Relaxed structures: InGaAl4N6

One point defect at a time was put into InGaAl4N6: Al vacancy (site 1 of 4); Al vacancy (site 3 of 4); Ga interstitial. The perfect cell has 24 atoms. Its lattice was held, and the atoms relaxed.

A neutral Al vacancy (site 1 of 4) in InGaAl4N6 (Cm), 24-atom cell, spin-polarized, relaxed in r2SCAN:
23
Lattice="3.1796 0.0132 5.1453 3.1796 -0.0132 -5.1453 -1.5898 8.3192 0.0213" pbc="T T T"
N 3.178 1.888 -4.456
Al 3.166 1.922 -2.564
In 3.165 7.377 -2.594
N 4.763 1.095 -1.96
N 1.588 1.117 -1.949
N 3.356 3.612 -1.815
N 1.588 6.299 -1.825
Ga 1.593 0.987 -0.002
Ga 4.763 0.992 -0.013
Al 1.591 6.372 0.007
Al 4.768 6.452 -0.042
Al 0.023 3.707 0.058
Al 3.159 3.71 0.062
N 0.007 7.374 0.419
N 3.173 7.376 0.424
N 4.771 4.63 0.459
N 3.179 1.907 0.692
N 1.59 4.598 0.689
Al 3.187 1.934 2.584
Al 1.597 4.6 2.601
In 3.194 7.413 2.559
N 3.009 3.622 3.329
N 1.594 6.303 3.262

A neutral Al vacancy (site 1 of 4) in InGaAl4N6 (Cm), 24-atom cell, spin-polarized, relaxed in PBEsol:
23
Lattice="3.1835 0.0136 5.1513 3.1835 -0.0136 -5.1513 -1.5917 8.3181 0.0219" pbc="T T T"
N 3.182 1.882 -4.463
Al 3.169 1.929 -2.565
In 3.159 7.379 -2.6
N 4.768 1.089 -1.96
N 1.59 1.113 -1.949
N 3.354 3.62 -1.817
N 1.589 6.268 -1.843
Ga 1.595 0.989 -0.002
Ga 4.769 0.995 -0.013
Al 1.595 6.371 0.002
Al 4.775 6.441 -0.029
Al 0.017 3.712 0.061
Al 3.17 3.715 0.062
N 0.009 7.377 0.422
N 3.178 7.379 0.426
N 4.778 4.628 0.464
N 3.182 1.902 0.69
N 1.593 4.598 0.693
Al 3.19 1.936 2.587
Al 1.598 4.593 2.606
In 3.208 7.418 2.558
N 3.015 3.626 3.336
N 1.597 6.316 3.263

A neutral Al vacancy (site 3 of 4) in InGaAl4N6 (Cm), 24-atom cell, spin-polarized, relaxed in r2SCAN:
23
Lattice="3.1796 0.0132 5.1453 3.1796 -0.0132 -5.1453 -1.5898 8.3192 0.0213" pbc="T T T"
Al 1.573 4.542 -2.572
In 3.169 7.408 -2.554
N 4.933 1.05 -1.887
N 1.439 1.051 -1.889
N 3.181 3.884 -1.835
N 1.586 6.241 -1.848
Ga 1.624 0.956 0.011
Ga 4.74 0.955 0.015
Al 0 3.739 -0.003
Al 3.183 3.707 0.049
Al 1.589 6.386 0.002
Al 4.764 6.397 -0.009
N 0.002 1.898 0.449
N 0.003 7.342 0.452
N 3.171 7.342 0.46
N 3.182 1.914 0.669
N 1.586 4.585 0.666
N 4.776 4.594 0.67
Al 3.187 1.99 2.566
Al 1.61 4.542 2.569
In 3.175 7.42 2.598
N 3.184 3.735 3.21
N 1.575 6.234 3.291

A neutral Al vacancy (site 3 of 4) in InGaAl4N6 (Cm), 24-atom cell, spin-polarized, relaxed in PBEsol:
23
Lattice="3.1835 0.0136 5.1513 3.1835 -0.0136 -5.1513 -1.5917 8.3181 0.0219" pbc="T T T"
Al 1.589 4.527 -2.574
In 3.174 7.414 -2.557
N 1.44 1.043 -1.89
N 4.928 1.048 -1.891
N 1.59 6.247 -1.853
N 3.186 3.866 -1.846
Ga 1.618 0.96 0.015
Ga 4.75 0.961 0.014
Al 0 3.736 0.004
Al 3.187 3.706 0.029
Al 1.593 6.384 0.01
Al 4.771 6.396 -0.001
N 0 1.898 0.456
N 0.004 7.345 0.457
N 3.176 7.346 0.463
N 3.185 1.909 0.67
N 1.59 4.585 0.666
N 4.781 4.595 0.669
Al 3.187 1.992 2.572
Al 1.6 4.528 2.574
In 3.184 7.425 2.596
N 3.188 3.741 3.219
N 1.582 6.244 3.291

A neutral Ga interstitial in InGaAl4N6 (Cm), 24-atom cell, spin-polarized, relaxed in r2SCAN:
25
Lattice="3.1796 0.0132 5.1453 3.1796 -0.0132 -5.1453 -1.5898 8.3192 0.0213" pbc="T T T"
Al 3.297 2.018 -2.74
Al 1.63 4.547 -2.601
N 1.639 1.297 -2.314
In 3.244 7.399 -2.253
N 4.825 1.232 -1.96
N 3.253 3.741 -2.011
N 1.605 6.221 -1.812
Ga 1.563 1.64 -0.442
Al 3.298 3.643 -0.114
Ga 4.842 1.052 -0.034
Al 0.016 3.906 -0.013
Al 1.77 6.121 0.007
Al 4.749 6.164 0.008
N 3.256 7.327 0.424
N 3.229 1.925 0.535
N 0.002 2.11 0.545
Ga 0.044 8.014 0.494
N 1.783 4.374 0.622
N 4.698 4.46 0.662
N 0.097 6.253 0.76
Al 3.163 2.045 2.413
Al 1.671 4.578 2.521
In 3.253 7.491 2.623
N 3.232 3.752 3.211
N 1.715 6.243 3.326

A neutral Ga interstitial in InGaAl4N6 (Cm), 24-atom cell, spin-polarized, relaxed in PBEsol:
25
Lattice="3.1835 0.0136 5.1513 3.1835 -0.0136 -5.1513 -1.5917 8.3181 0.0219" pbc="T T T"
Al 3.306 2.007 -2.751
Al 1.633 4.543 -2.598
N 1.638 1.298 -2.327
In 3.248 7.389 -2.271
N 4.831 1.215 -1.964
N 3.259 3.736 -2.016
N 1.607 6.221 -1.805
Ga 1.554 1.67 -0.46
Al 3.309 3.636 -0.121
Ga 4.848 1.037 -0.035
Al 0.014 3.919 -0.01
Al 1.783 6.124 0.019
Al 4.751 6.177 0.022
N 3.26 7.335 0.441
N 3.227 1.908 0.528
N -0.006 2.11 0.539
Ga 0.051 8.023 0.472
N 1.788 4.362 0.625
N 4.701 4.462 0.67
N 0.103 6.247 0.788
Al 3.157 2.041 2.407
Al 1.671 4.582 2.524
In 3.262 7.494 2.635
N 3.234 3.75 3.218
N 1.722 6.25 3.339
